Crystal record: Ru3Rh5 (Pmm2)

The starting structure is a calculated one from the Alexandria database (agm005534648).

How was it computed?
We optimised the atoms and lattice with plane-wave r2SCAN in VASP, keeping the symmetry. For comparison we relaxed it with the machine-learned potential MACE-MPA-0.

Computing times, on virtual CPUs of a shared Intel Xeon server
Method | k-points | One run
r2SCAN (VASP) | 15×9×4 | not given
r2SCAN (GPAW) | 15×9×4 | 9.2 min on 8 CPUs
MACE-MPA-0 | n/a | under 1 s on 1 CPU
PBEsol+DMFT (w2dynamics) | 14×8×4 | not given
One run is the wall time to compute the 8-atom cell from scratch, at fixed geometry with those k-points, plus any analysis of its bands, orbitals and charges, which differs between methods. DMFT's k-points and times are for primitive cells, which can have fewer atoms, and one run covers its bands and all the iterations of its loop.

The density of states is a broadened average over interpolated bands, and can be 20% or more from the value at the Fermi level itself.

What does the calculation predict?
Property | Method and value
Formation energy (eV/atom) | r2SCAN gives 0.011, MACE-MPA-0 gives 0.015
Volume per atom (Å³) | r2SCAN gives 13.70, MACE-MPA-0 gives 13.94
Bulk modulus (GPa) | MACE-MPA-0 gives 300
Density of states within 0.4 eV of E_F (states/eV per atom) | r2SCAN gives 1.19

It has no band gap in r2SCAN, and the states at the Fermi level are mainly Rh d and Ru d. Dynamical mean-field theory (PBEsol+DMFT in w2dynamics; U = 4.5 eV and J = 0.67 eV on Rh d; U = 4.7 eV and J = 0.62 eV on Ru d) describes the paramagnet at 600 K. Such results depend on U and J. The paramagnet is a Fermi liquid. It has a mass enhancement of 1.2 and no large unscreened d moment.

What is known of its stability?
At 0 K, MACE-MPA-0 finds no imaginary vibration in a supercell of 64 atoms.

Where are the atoms?
{"space_group": "Pmm2 (No. 25)", "abc_angstrom": [2.706, 4.303, 9.41], "angles": [90, 90, 90], "sites": [["Ru", "1a", 0, 0, 0.0004], ["Ru", "1b", 0, 0.5, 0.1619], ["Ru", "1c", 0.5, 0, 0.2439], ["Rh", "1a", 0, 0, 0.4941], ["Rh", "1b", 0, 0.5, 0.6615], ["Rh", "1c", 0.5, 0, 0.7494], ["Rh", "1d", 0.5, 0.5, 0.4089], ["Rh", "1d", 0.5, 0.5, 0.9157]]}